Relaxed structures: ZrSSe

Sheets with different numbers of (0001) layers were taken from layered ZrSSe, stacked as in the bulk. Indices refer to the conventional cell of the ordered crystal (P-3m1). Each sheet stands free in vacuum, and its atoms and in-plane lattice relaxed.

ZrSSe (P-3m1), relaxed in rev-vdW-DF2 (Quantum ESPRESSO):
{"group": "P-3m1", "cell": {"a": 3.714, "c": 11.972}, "sites": [["S", "2d", "1/3", "2/3", 0.6214], ["Se", "2d", "1/3", "2/3", 0.125], ["Zr", "2c", 0, 0, 0.2611]]}

ZrSSe (P-3m1), relaxed in LDA (VASP):
{"group": "P-3m1", "cell": {"a": 3.655, "c": 11.619}, "sites": [["S", "2d", "1/3", "2/3", 0.6195], ["Se", "2d", "1/3", "2/3", 0.1198], ["Zr", "2c", 0, 0, 0.2603]]}

A sheet of ZrSSe (P-3m1), 1 layer, relaxed in rev-vdW-DF2 (Quantum ESPRESSO):
3
Lattice="3.7182 0 0 -1.8591 3.2201 0 0 0 16.0521" pbc="T T F"
Se 0 2.147 6.515
Zr 0 0 8.143
S 1.859 1.073 9.542

A sheet of ZrSSe (P-3m1), 1 layer, relaxed in LDA (VASP):
3
Lattice="3.6643 0 0 -1.8322 3.1734 0 0 0 16.0521" pbc="T T F"
Se 0 2.116 6.522
Zr 0 0 8.147
S 1.832 1.058 9.53

A sheet of ZrSSe (P-3m1), 2 layers, relaxed in rev-vdW-DF2 (Quantum ESPRESSO):
6
Lattice="3.7146 0 0 -1.8573 3.2169 0 0 0 22.0106" pbc="T T F"
Se 0 2.145 6.503
Zr 0 0 8.133
S 1.857 1.072 9.537
S 0 2.145 12.473
Zr 0 0 13.878
Se 1.857 1.072 15.507

A sheet of ZrSSe (P-3m1), 2 layers, relaxed in LDA (VASP):
6
Lattice="3.6588 0 0 -1.8294 3.1686 0 0 0 22.0106" pbc="T T F"
Se 0 2.112 6.593
Zr 0 0 8.219
S 1.829 1.056 9.612
S 0 2.112 12.398
Zr 0 0 13.792
Se 1.829 1.056 15.417

A sheet of ZrSSe (P-3m1), 4 layers, relaxed in rev-vdW-DF2 (Quantum ESPRESSO):
12
Lattice="3.7138 0 0 -1.8569 3.2163 0 0 0 33.9733" pbc="T T F"
Se 0 2.144 6.481
Zr 0 0 8.11
S 1.857 1.072 9.515
S 0 2.144 12.445
Zr 0 0 13.851
Se 1.857 1.072 15.482
Se 0 2.144 18.492
Zr 0 0 20.122
S 1.857 1.072 21.529
S 0 2.144 24.458
Zr 0 0 25.863
Se 1.857 1.072 27.493

A sheet of ZrSSe (P-3m1), 4 layers, relaxed in LDA (VASP):
12
Lattice="3.6567 0 0 -1.8284 3.1668 0 0 0 33.9733" pbc="T T F"
Se 0 2.111 6.758
Zr 0 0 8.384
S 1.828 1.056 9.779
S 0 2.111 12.564
Zr 0 0 13.96
Se 1.828 1.056 15.592
Se 0 2.111 18.382
Zr 0 0 20.013
S 1.828 1.056 21.409
S 0 2.111 24.194
Zr 0 0 25.589
Se 1.828 1.056 27.216
